Relaxed structures: Sr2Ni6Sn

A uniaxial stress strained Sr2Ni6Sn along [100]. Positive strain is tensile. Indices refer to the conventional cell of the ordered crystal (C2/m). The atoms and the rest of the lattice relaxed, so that the only stress is the imposed one.

Sr2Ni6Sn (C2/m), relaxed in HSE03:
{"group": "C2/m", "cell": {"a": 9.625, "b": 5.534, "c": 5.885, "beta": 105.09}, "sites": [["Ni", "4i", 0.1175, 0, 0.6475], ["Ni", "8j", 0.1493, 0.2699, 0.3337], ["Sn", "2a", 0, 0, 0], ["Sr", "4i", 0.1363, 0.5, 0.8214]]}

Sr2Ni6Sn (C2/m), -1% uniaxial strain along [100], relaxed in r2SCAN:
{"group": "C2/m", "cell": {"a": 9.452, "b": 5.545, "c": 5.916, "beta": 104.2}, "sites": [["Ni", "4i", 0.1178, 0, 0.6418], ["Ni", "8j", 0.1482, 0.2765, 0.341], ["Sn", "2a", 0, 0, 0], ["Sr", "4i", 0.1393, 0.5, 0.8281]]}

Sr2Ni6Sn (C2/m), -1% uniaxial strain along [100], relaxed in PBEsol:
{"group": "C2/m", "cell": {"a": 9.236, "b": 5.465, "c": 5.948, "beta": 103.47}, "sites": [["Ni", "4i", 0.1159, 0, 0.6474], ["Ni", "8j", 0.1448, 0.272, 0.3439], ["Sn", "2a", 0, 0, 0], ["Sr", "4i", 0.1405, 0.5, 0.8303]]}

Sr2Ni6Sn (C2/m), -1% uniaxial strain along [100], relaxed in HSE03:
{"group": "C2/m", "cell": {"a": 9.529, "b": 5.521, "c": 5.929, "beta": 104.73}, "sites": [["Ni", "4i", 0.1166, 0, 0.6498], ["Ni", "8j", 0.1481, 0.2668, 0.3357], ["Sn", "2a", 0, 0, 0], ["Sr", "4i", 0.1366, 0.5, 0.8224]]}

Sr2Ni6Sn (C2/m), -1% uniaxial strain along [100], relaxed in HSE06:
{"group": "C2/m", "cell": {"a": 9.497, "b": 5.508, "c": 5.94, "beta": 104.64}, "sites": [["Ni", "4i", 0.116, 0, 0.651], ["Ni", "8j", 0.1476, 0.2651, 0.336], ["Sn", "2a", 0, 0, 0], ["Sr", "4i", 0.1366, 0.5, 0.8224]]}

Sr2Ni6Sn (C2/m), -0.5% uniaxial strain along [100], relaxed in r2SCAN:
{"group": "C2/m", "cell": {"a": 9.5, "b": 5.55, "c": 5.899, "beta": 104.44}, "sites": [["Ni", "4i", 0.1182, 0, 0.6408], ["Ni", "8j", 0.1488, 0.2775, 0.3401], ["Sn", "2a", 0, 0, 0], ["Sr", "4i", 0.1391, 0.5, 0.8276]]}

Sr2Ni6Sn (C2/m), -0.5% uniaxial strain along [100], relaxed in PBEsol:
{"group": "C2/m", "cell": {"a": 9.283, "b": 5.461, "c": 5.938, "beta": 103.69}, "sites": [["Ni", "4i", 0.1161, 0, 0.647], ["Ni", "8j", 0.1454, 0.2725, 0.3432], ["Sn", "2a", 0, 0, 0], ["Sr", "4i", 0.1403, 0.5, 0.8299]]}

Sr2Ni6Sn (C2/m), -0.5% uniaxial strain along [100], relaxed in HSE03:
{"group": "C2/m", "cell": {"a": 9.577, "b": 5.526, "c": 5.908, "beta": 104.92}, "sites": [["Ni", "4i", 0.117, 0, 0.6486], ["Ni", "8j", 0.1487, 0.2682, 0.3347], ["Sn", "2a", 0, 0, 0], ["Sr", "4i", 0.1364, 0.5, 0.8219]]}

Sr2Ni6Sn (C2/m), -0.5% uniaxial strain along [100], relaxed in HSE06:
{"group": "C2/m", "cell": {"a": 9.545, "b": 5.51, "c": 5.921, "beta": 104.82}, "sites": [["Ni", "4i", 0.1164, 0, 0.6501], ["Ni", "8j", 0.1482, 0.2664, 0.3352], ["Sn", "2a", 0, 0, 0], ["Sr", "4i", 0.1365, 0.5, 0.822]]}

Sr2Ni6Sn (C2/m), +0.5% uniaxial strain along [100], relaxed in r2SCAN:
{"group": "C2/m", "cell": {"a": 9.595, "b": 5.565, "c": 5.86, "beta": 104.91}, "sites": [["Ni", "4i", 0.1193, 0, 0.6382], ["Ni", "8j", 0.1501, 0.2797, 0.3382], ["Sn", "2a", 0, 0, 0], ["Sr", "4i", 0.1386, 0.5, 0.8263]]}

Sr2Ni6Sn (C2/m), +0.5% uniaxial strain along [100], relaxed in PBEsol:
{"group": "C2/m", "cell": {"a": 9.376, "b": 5.458, "c": 5.914, "beta": 104.12}, "sites": [["Ni", "4i", 0.1166, 0, 0.6459], ["Ni", "8j", 0.1465, 0.2736, 0.3418], ["Sn", "2a", 0, 0, 0], ["Sr", "4i", 0.1399, 0.5, 0.829]]}

Sr2Ni6Sn (C2/m), +0.5% uniaxial strain along [100], relaxed in HSE03:
{"group": "C2/m", "cell": {"a": 9.674, "b": 5.539, "c": 5.865, "beta": 105.31}, "sites": [["Ni", "4i", 0.1179, 0, 0.6461], ["Ni", "8j", 0.1499, 0.2711, 0.3327], ["Sn", "2a", 0, 0, 0], ["Sr", "4i", 0.1361, 0.5, 0.8208]]}

Sr2Ni6Sn (C2/m), +0.5% uniaxial strain along [100], relaxed in HSE06:
{"group": "C2/m", "cell": {"a": 9.641, "b": 5.521, "c": 5.879, "beta": 105.18}, "sites": [["Ni", "4i", 0.1173, 0, 0.648], ["Ni", "8j", 0.1494, 0.2693, 0.3332], ["Sn", "2a", 0, 0, 0], ["Sr", "4i", 0.1362, 0.5, 0.821]]}

Sr2Ni6Sn (C2/m), +1% uniaxial strain along [100], relaxed in r2SCAN:
{"group": "C2/m", "cell": {"a": 9.643, "b": 5.576, "c": 5.839, "beta": 105.16}, "sites": [["Ni", "4i", 0.1198, 0, 0.6365], ["Ni", "8j", 0.1508, 0.2808, 0.3371], ["Sn", "2a", 0, 0, 0], ["Sr", "4i", 0.1383, 0.5, 0.8256]]}

Sr2Ni6Sn (C2/m), +1% uniaxial strain along [100], relaxed in PBEsol:
{"group": "C2/m", "cell": {"a": 9.423, "b": 5.459, "c": 5.901, "beta": 104.33}, "sites": [["Ni", "4i", 0.1169, 0, 0.6453], ["Ni", "8j", 0.1471, 0.2743, 0.341], ["Sn", "2a", 0, 0, 0], ["Sr", "4i", 0.1397, 0.5, 0.8285]]}

Sr2Ni6Sn (C2/m), +1% uniaxial strain along [100], relaxed in HSE03:
{"group": "C2/m", "cell": {"a": 9.722, "b": 5.545, "c": 5.844, "beta": 105.52}, "sites": [["Ni", "4i", 0.1183, 0, 0.6449], ["Ni", "8j", 0.1505, 0.2726, 0.3317], ["Sn", "2a", 0, 0, 0], ["Sr", "4i", 0.136, 0.5, 0.8201]]}

Sr2Ni6Sn (C2/m), +1% uniaxial strain along [100], relaxed in HSE06:
{"group": "C2/m", "cell": {"a": 9.689, "b": 5.53, "c": 5.856, "beta": 105.38}, "sites": [["Ni", "4i", 0.1178, 0, 0.6467], ["Ni", "8j", 0.15, 0.2709, 0.3322], ["Sn", "2a", 0, 0, 0], ["Sr", "4i", 0.136, 0.5, 0.8204]]}

Sr2Ni6Sn (C2/m), +1% uniaxial strain along [100], other dimensions held, relaxed in r2SCAN:
{"group": "C2/m", "cell": {"a": 9.643, "b": 5.556, "c": 5.884, "beta": 104.81}, "sites": [["Ni", "4i", 0.119, 0, 0.6377], ["Ni", "8j", 0.1506, 0.2792, 0.3383], ["Sn", "2a", 0, 0, 0], ["Sr", "4i", 0.1384, 0.5, 0.826]]}

Sr2Ni6Sn (C2/m), +1% uniaxial strain along [100], other dimensions held, relaxed in PBEsol:
{"group": "C2/m", "cell": {"a": 9.423, "b": 5.459, "c": 5.93, "beta": 104.04}, "sites": [["Ni", "4i", 0.1163, 0, 0.6453], ["Ni", "8j", 0.147, 0.2734, 0.3417], ["Sn", "2a", 0, 0, 0], ["Sr", "4i", 0.1398, 0.5, 0.8286]]}

Sr2Ni6Sn (C2/m), +1% uniaxial strain along [100], other dimensions held, relaxed in HSE03:
{"group": "C2/m", "cell": {"a": 9.722, "b": 5.534, "c": 5.888, "beta": 105.25}, "sites": [["Ni", "4i", 0.1176, 0, 0.6459], ["Ni", "8j", 0.1503, 0.2704, 0.3328], ["Sn", "2a", 0, 0, 0], ["Sr", "4i", 0.136, 0.5, 0.8205]]}

Sr2Ni6Sn (C2/m), +1% uniaxial strain along [100], other dimensions held, relaxed in HSE06:
{"group": "C2/m", "cell": {"a": 9.689, "b": 5.516, "c": 5.903, "beta": 105.14}, "sites": [["Ni", "4i", 0.1169, 0, 0.6476], ["Ni", "8j", 0.1497, 0.2684, 0.3334], ["Sn", "2a", 0, 0, 0], ["Sr", "4i", 0.136, 0.5, 0.8207]]}
